MgHg2Be2Te5 (R3m)

MgHg2Be2Te5 was built from MgHg2Zn2Te5 (R3m; itself made from ZnTe by substitution) by rearranging the Zn and Hg atoms into a pattern of space group R3m, then replacing Zn by Be.

How was it computed?
The geometry is from r2SCAN (VASP, 450 eV cutoff) under symmetry constraints. Single-point runs followed with the hybrid HSE06 (VASP). Values from PBEsol (VASP) follow a separate relaxation.

Computing times, on virtual CPUs of a shared Intel Xeon server
Method | k-points | One run
r2SCAN (VASP) | 5×5×5 | 5.4 min on 16 CPUs
PBEsol (VASP) | 5×5×5 | 3.4 min on 4 CPUs
MS-PBEl (VASP) | 5×5×5 | 5 min on 8 CPUs
HSE06 (VASP) | 3×3×3 | 17 min on 16 CPUs
One run is the wall time to compute the 20-atom cell from scratch, at fixed geometry with those k-points, plus any analysis of its bands, orbitals and charges, which differs between methods.

Spin-orbit coupling is left out of the properties listed below, though the crystal holds Hg and Te.

What does the calculation predict?
Property | Method and value
Band gap (eV) | r2SCAN gives 0.94, HSE06 gives 1.36, PBEsol gives 0.59
Formation energy (eV/atom) | r2SCAN gives −0.380, PBEsol gives −0.266
Volume per atom (Å³) | r2SCAN gives 29.88, PBEsol gives 29.19
Harmonic-mean electron mass (m_e) | r2SCAN gives 0.110, PBEsol gives 0.077

In r2SCAN the gap is direct; the valence edge is mainly Te p; the conduction edge is mainly Hg s and Te s.

What is known of its stability?
At 0 K, the machine-learned potential PET-OMAD-S finds a vibration that is very soft or unstable.

Where are the atoms?
The crystal is trigonal (R3m). Its primitive cell in extended XYZ format, in Å:
20
Lattice="-2.1844 3.7835 0 2.1844 3.7835 0 0 -2.5223 -36.1556" pbc="T T T"
Mg 0 5.045 -19.793
Mg 0 2.522 -1.735
Hg 0 2.522 -23.642
Hg 0 0 -5.581
Hg 0 2.522 -12.674
Hg 0 2.522 -33.894
Be 0 5.045 -30.405
Be 0 0 -27.241
Be 0 5.045 -9.193
Be 0 0 -16.283
Te 0 2.522 -20.854
Te 0 0 -2.793
Te 0 0 -24.823
Te 0 5.045 -6.768
Te 0 5.045 -27.958
Te 0 2.522 -9.877
Te 0 2.522 -31.101
Te 0 0 -13.866
Te 0 0 -35.116
Te 0 5.045 -16.999